Relaxed structures: AsSeCl

Hydrostatic pressure was applied to AsSeCl. The atoms and the lattice relaxed at each pressure.

AsSeCl (P3m1), at 1 GPa, relaxed in HSE06+D3 (VASP):
{"group": "P3m1", "cell": {"a": 3.673, "c": 5.968}, "sites": [["As", "1b", "1/3", "2/3", 0.0026], ["Cl", "1a", 0, 0, 0.7258], ["Se", "1c", "2/3", "1/3", 0.2432]]}

AsSeCl (P3m1), at 1 GPa, relaxed in rVV10 (Quantum ESPRESSO):
{"group": "P3m1", "cell": {"a": 3.765, "c": 5.856}, "sites": [["As", "1b", "1/3", "2/3", 0.005], ["Cl", "1a", 0, 0, 0.7101], ["Se", "1c", "2/3", "1/3", 0.2565]]}

AsSeCl (P3m1), at 1 GPa, relaxed in r2SCAN+D3(BJ) (our DFT code):
{"group": "P3m1", "cell": {"a": 3.682, "c": 5.925}, "sites": [["As", "1b", "1/3", "2/3", 0.0042], ["Cl", "1a", 0, 0, 0.7194], ["Se", "1c", "2/3", "1/3", 0.2481]]}

AsSeCl (P3m1), at 1 GPa, relaxed in LDA (VASP):
{"group": "P3m1", "cell": {"a": 3.648, "c": 5.712}, "sites": [["As", "1b", "1/3", "2/3", 0.0023], ["Cl", "1a", 0, 0, 0.7123], ["Se", "1c", "2/3", "1/3", 0.2571]]}

AsSeCl (P3m1), at 2 GPa, relaxed in HSE06+D3 (VASP):
{"group": "P3m1", "cell": {"a": 3.654, "c": 5.855}, "sites": [["As", "1b", "1/3", "2/3", 0.0031], ["Cl", "1a", 0, 0, 0.7201], ["Se", "1c", "2/3", "1/3", 0.2485]]}

AsSeCl (P3m1), at 2 GPa, relaxed in rVV10 (Quantum ESPRESSO):
{"group": "P3m1", "cell": {"a": 3.745, "c": 5.785}, "sites": [["As", "1b", "1/3", "2/3", 0.0053], ["Cl", "1a", 0, 0, 0.7064], ["Se", "1c", "2/3", "1/3", 0.26]]}

AsSeCl (P3m1), at 2 GPa, relaxed in r2SCAN+D3(BJ) (our DFT code):
{"group": "P3m1", "cell": {"a": 3.663, "c": 5.838}, "sites": [["As", "1b", "1/3", "2/3", 0.0045], ["Cl", "1a", 0, 0, 0.7151], ["Se", "1c", "2/3", "1/3", 0.2522]]}

AsSeCl (P3m1), at 2 GPa, relaxed in LDA (VASP):
{"group": "P3m1", "cell": {"a": 3.631, "c": 5.642}, "sites": [["As", "1b", "1/3", "2/3", 0.0026], ["Cl", "1a", 0, 0, 0.7083], ["Se", "1c", "2/3", "1/3", 0.2608]]}

AsSeCl (P3m1), at 3 GPa, relaxed in HSE06+D3 (VASP):
{"group": "P3m1", "cell": {"a": 3.637, "c": 5.774}, "sites": [["As", "1b", "1/3", "2/3", 0.0034], ["Cl", "1a", 0, 0, 0.7159], ["Se", "1c", "2/3", "1/3", 0.2524]]}

AsSeCl (P3m1), at 3 GPa, relaxed in rVV10 (Quantum ESPRESSO):
{"group": "P3m1", "cell": {"a": 3.726, "c": 5.729}, "sites": [["As", "1b", "1/3", "2/3", 0.0055], ["Cl", "1a", 0, 0, 0.7034], ["Se", "1c", "2/3", "1/3", 0.2628]]}

AsSeCl (P3m1), at 3 GPa, relaxed in r2SCAN+D3(BJ) (our DFT code):
{"group": "P3m1", "cell": {"a": 3.646, "c": 5.771}, "sites": [["As", "1b", "1/3", "2/3", 0.0047], ["Cl", "1a", 0, 0, 0.7116], ["Se", "1c", "2/3", "1/3", 0.2554]]}

AsSeCl (P3m1), at 3 GPa, relaxed in LDA (VASP):
{"group": "P3m1", "cell": {"a": 3.614, "c": 5.588}, "sites": [["As", "1b", "1/3", "2/3", 0.0029], ["Cl", "1a", 0, 0, 0.7051], ["Se", "1c", "2/3", "1/3", 0.2637]]}

AsSeCl (P3m1), at 4 GPa, relaxed in HSE06+D3 (VASP):
{"group": "P3m1", "cell": {"a": 3.62, "c": 5.71}, "sites": [["As", "1b", "1/3", "2/3", 0.0036], ["Cl", "1a", 0, 0, 0.7124], ["Se", "1c", "2/3", "1/3", 0.2556]]}

AsSeCl (P3m1), at 4 GPa, relaxed in rVV10 (Quantum ESPRESSO):
{"group": "P3m1", "cell": {"a": 3.708, "c": 5.683}, "sites": [["As", "1b", "1/3", "2/3", 0.0056], ["Cl", "1a", 0, 0, 0.701], ["Se", "1c", "2/3", "1/3", 0.2651]]}

AsSeCl (P3m1), at 4 GPa, relaxed in r2SCAN+D3(BJ) (our DFT code):
{"group": "P3m1", "cell": {"a": 3.629, "c": 5.717}, "sites": [["As", "1b", "1/3", "2/3", 0.0049], ["Cl", "1a", 0, 0, 0.7088], ["Se", "1c", "2/3", "1/3", 0.258]]}

AsSeCl (P3m1), at 4 GPa, relaxed in LDA (VASP):
{"group": "P3m1", "cell": {"a": 3.599, "c": 5.545}, "sites": [["As", "1b", "1/3", "2/3", 0.003], ["Cl", "1a", 0, 0, 0.7026], ["Se", "1c", "2/3", "1/3", 0.2661]]}
